Orthorhombic Ba2MnAlO5 from first principles

The starting structure is that of Sr2MnGaO5 (Ima2), with Sr replaced by Ba, and Ga replaced by Al.

VASP relaxed the atoms and the lattice in PBE+U, with PBE PAW potentials (O, Al, Mn_pv, Ba_sv_GW), a 520 eV cutoff, Gaussian smearing of 0.05 eV, U = 3.9 eV on Mn d and 4×4×4 k-points along the computed cell's own vectors. r2SCAN was run once at that geometry, with no U, from the same starting spins. The spins are collinear and spin–orbit coupling is left out, so no moment has an orbital part. An atom's moment is the part within a sphere round it, so the atoms' moments needn't add up to the cell's. In a test, such moments on V to Ni lay typically 0.2 to 0.4 μB from measured ordered moments. In a test, a search of spin orders like the one below ended with antiparallel spins for three in four known antiferromagnets, and with parallel ones for seven in eight ferromagnets.

Computing times, on virtual CPUs of a shared Intel Xeon server
Method | k-points | Work | Runs | Total CPU time
PBE+U (VASP) | 4×4×4 | 1 cell of 18 atoms, relaxed | 5 | 86 min
r2SCAN (VASP) | 4×4×4 | 1 cell of 18 atoms, fixed geometry | 1 | 39 min
A total includes any relaxation, mostly from another method's geometry, and further runs for band edges, spin states, other properties or references, whose cells and meshes can differ.

A machine-learned potential finds that the relaxed structure, once disturbed, distorts and gains about 8 meV per atom or more. The atoms moved far, or the cell changed much in shape, as it relaxed. So its bonds may not be those of the starting structure. In a metal, r2SCAN tends to overstate moments. The PBE+U formation energy is against the pure elements, each relaxed by the same method but with no U on Mn. It includes the fitted corrections of Wang et al. (2021) that the Materials Project uses: −0.687 eV for each O and −1.668 eV for each Mn. In a test on known compounds, such values lay typically 0.05 eV per atom from measured enthalpies, and over 0.18 in one case of ten. It doesn't show whether the crystal is stable against other compounds.

Property | Method and value
Net spin moment of the 18-atom cell | PBE+U gives 8.00 μB, r2SCAN gives 7.99 μB
Formation energy | PBE+U gives −2.925 eV/atom
Volume | PBE+U gives 14.81 Å³ per atom

In PBE+U the state given has parallel spins, and no gap or one of under 0.1 eV. Its spins started with sizes of 5 μB on Mn. The crystal was first relaxed from a start with parallel spins, and one other pattern of signs was then tried at that geometry. The first state is the one given. The other had antiparallel spins that cancel, and lay 71 meV per atom of Mn above it. An order that wasn't tried may lie lower. The relaxation kept the symmetry of the atoms and their starting spins. Any distortions of under 0.02 Å were then averaged out. The crystal started in the space group Ima2 and ended in Imma.

The crystal is orthorhombic (Imma). Its 18-atom cell in fractional coordinates:
a, b, c = 5.685, 5.87, 8.973 Å; α, β, γ = 70.91°, 71.53°, 90°
O 0.1395 0.2113 0.6995
O 0.839 0.7887 0.3005
O 0.339 0.4108 0.3005
O 0.6395 0.5892 0.6995
O 0.2326 0.2434 0.0132
O 0.2458 0.7566 0.9868
O 0.7458 0.7566 0.9868
O 0.7326 0.2434 0.0132
O 0.4892 0 0.5
O 0.9892 0 0.5
Al 0.2392 0.1803 0.5
Al 0.7392 0.8197 0.5
Mn 0.9892 0 0
Mn 0.4892 0.5 0
Ba 0.6091 0.1262 0.7603
Ba 0.3694 0.8738 0.2397
Ba 0.8694 0.3866 0.2397
Ba 0.1091 0.6134 0.7603

Spin moments in μB, in the same order of atoms:
PBE+U: 0.00 0.00 0.00 0.00 −0.08 −0.08 −0.08 −0.08 0.00 0.00 0.00 0.00 4.03 4.03 0.00 0.00 0.00 0.00
r2SCAN: 0.02 0.02 0.02 0.02 −0.02 −0.02 −0.02 −0.02 0.00 0.00 0.01 0.01 3.85 3.85 0.00 0.00 0.00 0.00